Relaxed structures: HfTe2

Shear strain was applied to HfTe2 between [1-100] and [11-20]. The strain is the decrease of the right angle between them, in hundredths of a radian. Only the atoms relaxed in the strained cells.

HfTe2 (P-3m1), relaxed in vdW-DF3-opt2 (Quantum ESPRESSO):
{"group": "P-3m1", "cell": {"a": 3.925, "c": 6.659}, "sites": [["Hf", "1a", 0, 0, 0], ["Te", "2d", "1/3", "2/3", 0.2667]]}

HfTe2 (P-3m1), +0.75% shear strain between [1-100] and [11-20], relaxed in r2SCAN+D3(BJ) (VASP):
{"group": "P-1", "cell": {"a": 3.954, "b": 3.967, "c": 6.756, "alpha": 90.0, "beta": 90.0, "gamma": 119.68}, "sites": [["Hf", "1a", 0, 0, 0], ["Te", "2i", 0.3333, 0.6656, 0.7422]]}

HfTe2 (P-3m1), +0.75% shear strain between [1-100] and [11-20], relaxed in rev-vdW-DF2 (VASP):
{"group": "P-1", "cell": {"a": 3.917, "b": 3.93, "c": 6.679, "alpha": 90.0, "beta": 90.0, "gamma": 119.68}, "sites": [["Hf", "1a", 0, 0, 0], ["Te", "2i", 0.3333, 0.6655, 0.7336]]}

HfTe2 (P-3m1), +0.75% shear strain between [1-100] and [11-20], relaxed in LDA (SIESTA):
{"group": "P-1", "cell": {"a": 3.819, "b": 3.831, "c": 6.465, "alpha": 90.0, "beta": 90.0, "gamma": 119.68}, "sites": [["Hf", "1a", 0, 0, 0], ["Te", "2i", 0.3333, 0.6655, 0.7257]]}

HfTe2 (P-3m1), +1.5% shear strain between [1-100] and [11-20], relaxed in r2SCAN+D3(BJ) (VASP):
{"group": "P-1", "cell": {"a": 3.941, "b": 3.967, "c": 6.756, "alpha": 90.0, "beta": 90.0, "gamma": 119.35}, "sites": [["Hf", "1a", 0, 0, 0], ["Te", "2i", 0.3334, 0.6646, 0.7422]]}

HfTe2 (P-3m1), +1.5% shear strain between [1-100] and [11-20], relaxed in rev-vdW-DF2 (VASP):
{"group": "P-1", "cell": {"a": 3.904, "b": 3.93, "c": 6.679, "alpha": 90.0, "beta": 90.0, "gamma": 119.35}, "sites": [["Hf", "1a", 0, 0, 0], ["Te", "2i", 0.3334, 0.6644, 0.7336]]}

HfTe2 (P-3m1), +1.5% shear strain between [1-100] and [11-20], relaxed in LDA (SIESTA):
{"group": "P-1", "cell": {"a": 3.807, "b": 3.832, "c": 6.465, "alpha": 90.0, "beta": 90.0, "gamma": 119.35}, "sites": [["Hf", "1a", 0, 0, 0], ["Te", "2i", 0.3334, 0.6644, 0.7257]]}

HfTe2 (P-3m1), +2.25% shear strain between [1-100] and [11-20], relaxed in r2SCAN+D3(BJ) (VASP):
{"group": "P-1", "cell": {"a": 3.928, "b": 3.967, "c": 6.756, "alpha": 90.0, "beta": 90.0, "gamma": 119.03}, "sites": [["Hf", "1a", 0, 0, 0], ["Te", "2i", 0.3334, 0.6635, 0.7422]]}

HfTe2 (P-3m1), +2.25% shear strain between [1-100] and [11-20], relaxed in rev-vdW-DF2 (VASP):
{"group": "P-1", "cell": {"a": 3.891, "b": 3.93, "c": 6.679, "alpha": 90.0, "beta": 90.0, "gamma": 119.03}, "sites": [["Hf", "1a", 0, 0, 0], ["Te", "2i", 0.3334, 0.6633, 0.7336]]}

HfTe2 (P-3m1), +2.25% shear strain between [1-100] and [11-20], relaxed in vdW-DF3-opt2 (Quantum ESPRESSO):
{"group": "P-1", "cell": {"a": 3.887, "b": 3.925, "c": 6.658, "alpha": 90.0, "beta": 90.0, "gamma": 119.03}, "sites": [["Hf", "1a", 0, 0, 0], ["Te", "2i", 0.3334, 0.6633, 0.7333]]}

HfTe2 (P-3m1), +2.25% shear strain between [1-100] and [11-20], relaxed in LDA (SIESTA):
{"group": "P-1", "cell": {"a": 3.794, "b": 3.832, "c": 6.465, "alpha": 90.0, "beta": 90.0, "gamma": 119.03}, "sites": [["Hf", "1a", 0, 0, 0], ["Te", "2i", 0.3334, 0.6632, 0.7257]]}
